Relaxed structures: NbS

In NbS, one Nb atom in 18 was replaced by Zn, Pd or Re. All runs used one cell of 36 atoms, in which the atoms and the lattice relaxed.

Zn substituting for Nb in NbS (P3m1), 1 in 18, relaxed in r2SCAN:
{"group": "R3m", "cell": {"a": 9.901, "c": 19.961}, "sites": [["Nb", "3a", 0, 0, 0.3351], ["Nb", "3a", 0, 0, 0.4992], ["Nb", "3a", 0, 0, 0.6654], ["Nb", "3a", 0, 0, 0.8336], ["Nb", "3a", 0, 0, 0.9994], ["Nb", "18c", 0.0002, 0.3324, 0.6668], ["Nb", "18c", 0.006, 0.3334, 0.5], ["S", "9b", 0.2205, 0.1102, 0.7486], ["S", "9b", 0.2215, 0.443, 0.0836], ["S", "9b", 0.2219, 0.1109, 0.2512], ["S", "9b", 0.222, 0.444, 0.2491], ["S", "9b", 0.2221, 0.4442, 0.7497], ["S", "9b", 0.2221, 0.4443, 0.5843], ["Zn", "3a", 0, 0, 0.1672]]}

Zn substituting for Nb in NbS (P3m1), 1 in 18, relaxed in PBEsol:
{"group": "R3m", "cell": {"a": 9.791, "c": 19.809}, "sites": [["Nb", "3a", 0, 0, 0.167], ["Nb", "3a", 0, 0, 0.3326], ["Nb", "3a", 0, 0, 0.6685], ["Nb", "3a", 0, 0, 0.8326], ["Nb", "3a", 0, 0, 0.9988], ["Nb", "18c", 0.0002, 0.3325, 0.0001], ["Nb", "18c", 0.0056, 0.3335, 0.8333], ["S", "9b", 0.2205, 0.1103, 0.082], ["S", "9b", 0.2214, 0.4428, 0.417], ["S", "9b", 0.2216, 0.1108, 0.5845], ["S", "9b", 0.222, 0.444, 0.5824], ["S", "9b", 0.2221, 0.4442, 0.9176], ["S", "9b", 0.2222, 0.4444, 0.083], ["Zn", "3a", 0, 0, 0.5004]]}

Pd substituting for Nb in NbS (P3m1), 1 in 18, relaxed in r2SCAN:
36
Lattice="-4.9641 -2.866 -6.6408 4.9632 -2.873 -6.6372 0.0064 -5.7347 6.6372" pbc="T T T"
Nb -0.075 -5.747 -9.956
S -0.036 -9.553 -8.274
S -1.673 -6.717 -8.274
S 1.647 -6.691 -8.313
S -3.354 -3.84 -8.291
S -0.013 -3.844 -8.299
S 3.264 -3.786 -8.232
Nb 3.278 -5.75 -6.652
Nb 1.613 -8.587 -6.646
Nb -0.012 -5.773 -6.646
Nb -1.695 -2.882 -6.65
Nb 4.929 -2.872 -6.625
S -0.015 -9.566 -4.958
S -1.674 -6.693 -4.958
S 1.642 -6.694 -5
S -0.019 -3.866 -5.039
S -3.324 -3.823 -4.992
S 3.286 -3.84 -4.98
Nb -1.67 -8.606 -3.293
Nb 1.6 -8.547 -3.31
Nb -3.359 -5.781 -3.319
Nb 0.016 -5.804 -3.31
Nb 3.282 -5.747 -3.323
Nb 1.697 -2.903 -3.308
Pd -1.138 -2.56 -3.281
S -1.681 -6.679 -1.662
S 1.646 -6.692 -1.621
S 0.008 -3.871 -1.595
Nb 1.636 -8.595 0.02
Nb -0.007 -5.749 0.02
Nb 3.286 -5.745 0.027
Nb 1.633 -2.886 0.012
S -1.702 -6.674 1.598
S 1.63 -6.701 1.696
S -0.028 -3.825 1.657
Nb -0.01 -5.669 3.329

Pd substituting for Nb in NbS (P3m1), 1 in 18, relaxed in PBEsol:
36
Lattice="-4.9091 -2.8343 -6.5888 4.9056 -2.8404 -6.5836 0.0071 -5.6686 6.5836" pbc="T T T"
Nb -0.069 -5.685 -9.88
S 1.634 -6.611 -8.255
S -0.036 -9.445 -8.211
S -1.655 -6.64 -8.211
S -3.318 -3.798 -8.228
S -0.013 -3.801 -8.235
S 3.227 -3.741 -8.167
Nb 1.596 -8.49 -6.594
Nb -0.013 -5.705 -6.594
Nb 3.242 -5.683 -6.596
Nb -1.676 -2.85 -6.602
Nb 1.606 -2.828 -6.564
Nb 4.877 -2.838 -6.571
S 1.621 -6.619 -4.961
S -0.028 -3.817 -4.99
S -0.015 -9.456 -4.921
S -1.654 -6.616 -4.921
S -3.277 -3.774 -4.943
S 3.248 -3.794 -4.942
Nb -1.652 -8.508 -3.269
Nb 1.59 -8.456 -3.286
Nb -3.321 -5.708 -3.296
Nb 0.015 -5.727 -3.286
Nb 3.244 -5.682 -3.299
Nb 1.669 -2.868 -3.284
Pd -1.166 -2.555 -3.235
S -1.662 -6.602 -1.651
S 1.626 -6.616 -1.611
S 0.011 -3.826 -1.584
Nb -0.01 -5.686 0.02
Nb 3.249 -5.678 0.027
Nb 1.617 -2.849 0.012
S -1.683 -6.607 1.594
S -0.025 -3.781 1.641
S 1.612 -6.624 1.682
Nb -0.012 -5.612 3.3

Re substituting for Nb in NbS (P3m1), 1 in 18, relaxed in r2SCAN:
36
Lattice="-4.9357 -2.8252 -6.6287 4.9357 -2.8252 -6.6287 0 -5.7408 6.6672" pbc="T T T"
Nb 0 -5.676 -9.954
S -0.011 -9.489 -8.26
S -1.65 -6.62 -8.268
S -3.311 -3.767 -8.316
S 0.01 -3.767 -8.316
S 3.285 -3.833 -8.347
S 1.603 -6.639 -8.219
Nb 1.653 -2.842 -6.665
Nb 1.636 -8.521 -6.619
Nb 3.285 -5.685 -6.608
Nb -3.289 -5.646 -6.631
Nb -0.012 -5.646 -6.631
S -1.65 -6.63 -4.956
S 3.285 -3.791 -4.973
S -3.245 -3.731 -4.964
S -0.056 -3.731 -4.964
S -0.006 -9.505 -4.947
S 1.635 -6.614 -4.943
Nb -1.65 -8.551 -3.261
Nb 1.639 -8.54 -3.322
Nb 3.285 -5.692 -3.275
Nb -3.303 -5.65 -3.307
Nb 0.002 -5.65 -3.307
Nb 1.635 -2.851 -3.326
Re -1.65 -3.106 -2.992
S 1.646 -6.664 -1.631
S -1.65 -6.63 -1.649
S 0.032 -3.814 -1.591
Nb -1.65 -8.539 0.015
Nb -0.001 -5.696 0.009
Nb 3.285 -5.713 0.033
Nb -0.018 -0.017 -0.036
S -1.65 -6.652 1.622
S 1.641 -6.68 1.682
S 0 -3.789 1.685
Nb -0.004 -5.715 3.307

Re substituting for Nb in NbS (P3m1), 1 in 18, relaxed in PBEsol:
36
Lattice="-4.8812 -2.8023 -6.577 4.8812 -2.8023 -6.577 0 -5.6612 6.6012" pbc="T T T"
Nb 0.009 -5.621 -9.88
S 3.249 -3.779 -8.255
S -0.007 -9.387 -8.208
S -1.632 -6.552 -8.213
S 1.597 -6.569 -8.171
S -3.271 -3.738 -8.246
S 0.007 -3.738 -8.246
Nb -3.255 -5.597 -6.579
Nb -0.01 -5.597 -6.579
Nb 3.249 -5.623 -6.561
Nb 1.631 -2.817 -6.606
S -0.007 -9.397 -4.921
S -1.632 -6.564 -4.925
S 1.62 -6.552 -4.914
S 3.249 -3.751 -4.93
S -3.213 -3.705 -4.927
S -0.052 -3.705 -4.927
Nb -1.632 -8.453 -3.251
Nb 1.625 -8.454 -3.301
Nb -3.261 -5.6 -3.293
Nb -0.003 -5.6 -3.293
Nb 3.249 -5.63 -3.261
Nb 1.608 -2.819 -3.303
Re -1.632 -2.982 -3.04
S -1.632 -6.557 -1.645
S 1.624 -6.585 -1.631
S 0.02 -3.766 -1.594
Nb -1.632 -8.443 0.01
Nb -3.256 -5.633 0.003
Nb -0.008 -5.633 0.003
Nb 3.249 -5.644 0.021
Nb -0.014 -0.014 -0.029
S -1.632 -6.596 1.624
S 1.623 -6.594 1.656
S -0.003 -3.75 1.663
Nb -0.009 -5.652 3.276
